Relaxed structures: Mo2Re2S5TeSe2

A uniaxial stress strained Mo2Re2S5TeSe2 along [100]. Positive strain is tensile. Indices refer to the conventional cell of the ordered crystal (Pm). The atoms and the rest of the lattice relaxed, so that the only stress is the imposed one.

Mo2Re2S5TeSe2 (Pm), +0.5% uniaxial strain along [100], relaxed in r2SCAN+D3(BJ):
{"group": "Pm", "cell": {"a": 5.615, "b": 3.214, "c": 12.866, "beta": 90.86}, "sites": [["Mo", "1a", 0.8249, 0, 0.2398], ["Mo", "1b", 0.6801, 0.5, 0.7587], ["Re", "1a", 0.134, 0, 0.7595], ["Re", "1b", 0.3608, 0.5, 0.2405], ["S", "1a", 0.1797, 0, 0.3518], ["S", "1a", 0.8222, 0, 0.6358], ["S", "1a", 0.8276, 0, 0.883], ["S", "1b", 0.3281, 0.5, 0.87], ["S", "1b", 0.6706, 0.5, 0.1196], ["Se", "1a", 0.1718, 0, 0.1118], ["Se", "1b", 0.32, 0.5, 0.6312], ["Te", "1b", 0.6803, 0.5, 0.3982]]}

Mo2Re2S5TeSe2 (Pm), +0.5% uniaxial strain along [100], relaxed in rVV10:
{"group": "Pm", "cell": {"a": 5.692, "b": 3.262, "c": 12.997, "beta": 90.88}, "sites": [["Mo", "1a", 0.825, 0, 0.2394], ["Mo", "1b", 0.6805, 0.5, 0.7592], ["Re", "1a", 0.1335, 0, 0.7601], ["Re", "1b", 0.3607, 0.5, 0.2403], ["S", "1a", 0.1796, 0, 0.3522], ["S", "1a", 0.8221, 0, 0.6353], ["S", "1a", 0.8271, 0, 0.8846], ["S", "1b", 0.3283, 0.5, 0.871], ["S", "1b", 0.6706, 0.5, 0.1186], ["Se", "1a", 0.1714, 0, 0.1096], ["Se", "1b", 0.3203, 0.5, 0.6297], ["Te", "1b", 0.6808, 0.5, 0.4]]}

Mo2Re2S5TeSe2 (Pm), +0.5% uniaxial strain along [100], relaxed in HSE06+D3(BJ):
{"group": "Pm", "cell": {"a": 5.484, "b": 3.142, "c": 12.399, "beta": 90.8}, "sites": [["Mo", "1a", 0.8272, 0, 0.2405], ["Mo", "1b", 0.6824, 0.5, 0.7576], ["Re", "1a", 0.1346, 0, 0.7589], ["Re", "1b", 0.3553, 0.5, 0.2416], ["S", "1a", 0.1783, 0, 0.3595], ["S", "1a", 0.8248, 0, 0.6288], ["S", "1a", 0.8276, 0, 0.8876], ["S", "1b", 0.3315, 0.5, 0.874], ["S", "1b", 0.6689, 0.5, 0.1162], ["Se", "1a", 0.1701, 0, 0.1066], ["Se", "1b", 0.3218, 0.5, 0.6245], ["Te", "1b", 0.6778, 0.5, 0.4042]]}

Mo2Re2S5TeSe2 (Pm), +1% uniaxial strain along [100], relaxed in r2SCAN+D3(BJ):
{"group": "Pm", "cell": {"a": 5.643, "b": 3.21, "c": 12.859, "beta": 90.86}, "sites": [["Mo", "1a", 0.8242, 0, 0.2398], ["Mo", "1b", 0.6806, 0.5, 0.7588], ["Re", "1a", 0.1339, 0, 0.7596], ["Re", "1b", 0.3611, 0.5, 0.2405], ["S", "1a", 0.179, 0, 0.3515], ["S", "1a", 0.8228, 0, 0.636], ["S", "1a", 0.8283, 0, 0.883], ["S", "1b", 0.3285, 0.5, 0.8699], ["S", "1b", 0.6699, 0.5, 0.1196], ["Se", "1a", 0.1713, 0, 0.112], ["Se", "1b", 0.3206, 0.5, 0.6316], ["Te", "1b", 0.6799, 0.5, 0.3979]]}

Mo2Re2S5TeSe2 (Pm), +1% uniaxial strain along [100], relaxed in rVV10:
{"group": "Pm", "cell": {"a": 5.721, "b": 3.258, "c": 12.986, "beta": 90.88}, "sites": [["Mo", "1a", 0.8246, 0, 0.2394], ["Mo", "1b", 0.6808, 0.5, 0.7593], ["Re", "1a", 0.1332, 0, 0.7602], ["Re", "1b", 0.3611, 0.5, 0.2402], ["S", "1a", 0.1792, 0, 0.3519], ["S", "1a", 0.8225, 0, 0.6354], ["S", "1a", 0.8275, 0, 0.8846], ["S", "1b", 0.3286, 0.5, 0.8709], ["S", "1b", 0.6702, 0.5, 0.1185], ["Se", "1a", 0.171, 0, 0.1097], ["Se", "1b", 0.3207, 0.5, 0.63], ["Te", "1b", 0.6806, 0.5, 0.3998]]}

Mo2Re2S5TeSe2 (Pm), +1% uniaxial strain along [100], relaxed in HSE06+D3(BJ):
{"group": "Pm", "cell": {"a": 5.511, "b": 3.139, "c": 12.389, "beta": 90.78}, "sites": [["Mo", "1a", 0.8262, 0, 0.2405], ["Mo", "1b", 0.6833, 0.5, 0.7577], ["Re", "1a", 0.1342, 0, 0.759], ["Re", "1b", 0.3555, 0.5, 0.2415], ["S", "1a", 0.1773, 0, 0.3592], ["S", "1a", 0.8256, 0, 0.6289], ["S", "1a", 0.8282, 0, 0.8877], ["S", "1b", 0.3321, 0.5, 0.8738], ["S", "1b", 0.6682, 0.5, 0.116], ["Se", "1a", 0.1695, 0, 0.1068], ["Se", "1b", 0.3228, 0.5, 0.6251], ["Te", "1b", 0.6771, 0.5, 0.4039]]}

Mo2Re2S5TeSe2 (Pm), +1.5% uniaxial strain along [100], relaxed in r2SCAN+D3(BJ):
{"group": "Pm", "cell": {"a": 5.671, "b": 3.206, "c": 12.852, "beta": 90.85}, "sites": [["Mo", "1a", 0.8234, 0, 0.2397], ["Mo", "1b", 0.6811, 0.5, 0.7589], ["Re", "1a", 0.134, 0, 0.7596], ["Re", "1b", 0.3612, 0.5, 0.2404], ["S", "1a", 0.1781, 0, 0.3512], ["S", "1a", 0.8236, 0, 0.6363], ["S", "1a", 0.8291, 0, 0.883], ["S", "1b", 0.3291, 0.5, 0.8698], ["S", "1b", 0.6691, 0.5, 0.1195], ["Se", "1a", 0.1706, 0, 0.1122], ["Se", "1b", 0.3213, 0.5, 0.6319], ["Te", "1b", 0.6792, 0.5, 0.3977]]}

Mo2Re2S5TeSe2 (Pm), +1.5% uniaxial strain along [100], relaxed in rVV10:
{"group": "Pm", "cell": {"a": 5.749, "b": 3.254, "c": 12.975, "beta": 90.88}, "sites": [["Mo", "1a", 0.8237, 0, 0.2394], ["Mo", "1b", 0.6815, 0.5, 0.7593], ["Re", "1a", 0.1332, 0, 0.7602], ["Re", "1b", 0.3614, 0.5, 0.2402], ["S", "1a", 0.1783, 0, 0.3517], ["S", "1a", 0.8232, 0, 0.6356], ["S", "1a", 0.8283, 0, 0.8846], ["S", "1b", 0.3293, 0.5, 0.8708], ["S", "1b", 0.6694, 0.5, 0.1184], ["Se", "1a", 0.1703, 0, 0.1099], ["Se", "1b", 0.3214, 0.5, 0.6303], ["Te", "1b", 0.6801, 0.5, 0.3996]]}

Mo2Re2S5TeSe2 (Pm), +1.5% uniaxial strain along [100], relaxed in HSE06+D3(BJ):
{"group": "Pm", "cell": {"a": 5.538, "b": 3.137, "c": 12.38, "beta": 90.76}, "sites": [["Mo", "1a", 0.8254, 0, 0.2404], ["Mo", "1b", 0.6841, 0.5, 0.7578], ["Re", "1a", 0.1339, 0, 0.759], ["Re", "1b", 0.3557, 0.5, 0.2414], ["S", "1a", 0.1764, 0, 0.3588], ["S", "1a", 0.8262, 0, 0.629], ["S", "1a", 0.8288, 0, 0.8878], ["S", "1b", 0.3326, 0.5, 0.8736], ["S", "1b", 0.6676, 0.5, 0.1159], ["Se", "1a", 0.1691, 0, 0.107], ["Se", "1b", 0.3236, 0.5, 0.6256], ["Te", "1b", 0.6766, 0.5, 0.4036]]}

Mo2Re2S5TeSe2 (Pm), +1.5% uniaxial strain along [100], other dimensions held, relaxed in r2SCAN+D3(BJ):
{"group": "Pm", "cell": {"a": 5.671, "b": 3.218, "c": 12.871, "beta": 90.9}, "sites": [["Mo", "1a", 0.8241, 0, 0.2398], ["Mo", "1b", 0.6802, 0.5, 0.7588], ["Re", "1a", 0.1341, 0, 0.7595], ["Re", "1b", 0.3614, 0.5, 0.2405], ["S", "1a", 0.1791, 0, 0.3508], ["S", "1a", 0.8227, 0, 0.6368], ["S", "1a", 0.8287, 0, 0.8823], ["S", "1b", 0.3284, 0.5, 0.8694], ["S", "1b", 0.6697, 0.5, 0.12], ["Se", "1a", 0.1712, 0, 0.1125], ["Se", "1b", 0.3203, 0.5, 0.6322], ["Te", "1b", 0.6801, 0.5, 0.3973]]}

Mo2Re2S5TeSe2 (Pm), +1.5% uniaxial strain along [100], other dimensions held, relaxed in rVV10:
{"group": "Pm", "cell": {"a": 5.749, "b": 3.266, "c": 13.008, "beta": 90.9}, "sites": [["Mo", "1a", 0.8239, 0, 0.2395], ["Mo", "1b", 0.681, 0.5, 0.7593], ["Re", "1a", 0.1334, 0, 0.7601], ["Re", "1b", 0.3615, 0.5, 0.2402], ["S", "1a", 0.1789, 0, 0.3512], ["S", "1a", 0.8227, 0, 0.6361], ["S", "1a", 0.8281, 0, 0.8839], ["S", "1b", 0.3288, 0.5, 0.8704], ["S", "1b", 0.6698, 0.5, 0.119], ["Se", "1a", 0.1707, 0, 0.1104], ["Se", "1b", 0.3209, 0.5, 0.6307], ["Te", "1b", 0.6805, 0.5, 0.3991]]}

Mo2Re2S5TeSe2 (Pm), +1.5% uniaxial strain along [100], other dimensions held, relaxed in HSE06+D3(BJ):
{"group": "Pm", "cell": {"a": 5.538, "b": 3.145, "c": 12.406, "beta": 90.8}, "sites": [["Mo", "1a", 0.8253, 0, 0.2405], ["Mo", "1b", 0.6836, 0.5, 0.7578], ["Re", "1a", 0.134, 0, 0.759], ["Re", "1b", 0.3561, 0.5, 0.2414], ["S", "1a", 0.1771, 0, 0.3583], ["S", "1a", 0.8256, 0, 0.6295], ["S", "1a", 0.8287, 0, 0.8874], ["S", "1b", 0.3322, 0.5, 0.8733], ["S", "1b", 0.6679, 0.5, 0.1163], ["Se", "1a", 0.1692, 0, 0.1075], ["Se", "1b", 0.3231, 0.5, 0.6258], ["Te", "1b", 0.6772, 0.5, 0.4033]]}
